Relaxed structures: Fe2Co2Ni

In Fe2Co2Ni, every Fe atom was replaced by Mn or Ru. Each began in the structure of Fe2Co2Ni, and the atoms and the lattice relaxed within its symmetry.

Ru2Co2Ni (R3m), held on the lattice of Fe2Co2Ni, spin-polarized, relaxed in PBEsol (VASP):
{"group": "R3m", "cell": {"a": 2.466, "c": 30.54}, "sites": [["Co", "3a", 0, 0, 0.4007], ["Co", "3a", 0, 0, 0.7961], ["Ni", "3a", 0, 0, 0.0038], ["Ru", "3a", 0, 0, 0.1973], ["Ru", "3a", 0, 0, 0.6021]]}
